Crystal record: Rh3CuAl2 (P3m1)

This crystal was built from Ni3CuAl2 (P3m1; itself made from Al by substitution) by replacing Ni by Rh.

Method
We optimised the atoms and lattice with plane-wave r2SCAN in our DFT code, keeping the symmetry. For comparison we relaxed it with the hybrid HSE06 (our DFT code), PBEsol (our DFT code) and the machine-learned potential MACE-MPA-0.

Computing times, on virtual CPUs of a shared AMD EPYC server
Method | k-points | One run
r2SCAN (our DFT code) | 16×16×3 | 62 s on 1 CPU
PBEsol (our DFT code) | 16×16×3 | 35 s on 1 CPU
r2SCAN+rVV10 (VASP) | 16×16×3 | not given
mBEEF (VASP) | 16×16×3 | not given
HSE06 (our DFT code) | 13×13×3 | 42 s on 6 CPUs
MACE-MPA-0 | n/a | under 1 s on 1 CPU
One run is the wall time to compute the 6-atom cell from scratch, at fixed geometry with those k-points, plus any analysis of its bands, orbitals and charges, which differs between methods.

HSE06 tends to make a metal's bands too wide and its moments too large, so a GGA is often nearer to measurement. The density of states is a broadened average over interpolated bands, and can be 20% or more from the value at the Fermi level itself.

Structure
The crystal is trigonal, P3m1 (No. 156), with a = 2.764 Å, c = 12.284 Å. Its sites are Al 1a (0, 0, 0.9976), 1a (0, 0, 0.5010); Rh 1b (1/3, 2/3, 0.1551), 1c (2/3, 1/3, 0.3444), 1c (2/3, 1/3, 0.8382); Cu 1b (1/3, 2/3, 0.6639).

Properties
Property | r2SCAN | HSE06 | PBEsol | MACE-MPA-0
Formation energy (eV/atom) | −0.427 | −0.522 | −0.385 | −0.392
Volume per atom (Å³) | 13.55 | 13.54 | 13.40 | 13.91
Bulk modulus (GPa) | 189 | 180 | 195 | 158
Density of states at E_F (states/eV per atom) | 0.49 | 0.37 | 0.57 | n/a
Shear modulus (GPa) | 87 | 82 | 90 | 68
Debye temperature from elasticity (K) | 440 | 429 | 448 | 393
Highest phonon at Γ (cm⁻¹) | n/a | n/a | 399 | 331

It has no band gap in r2SCAN, and the states at the Fermi level are mainly Rh d. It has none in HSE06 either.

Stability
At 0 K, PBEsol finds no imaginary vibration at the zone centre.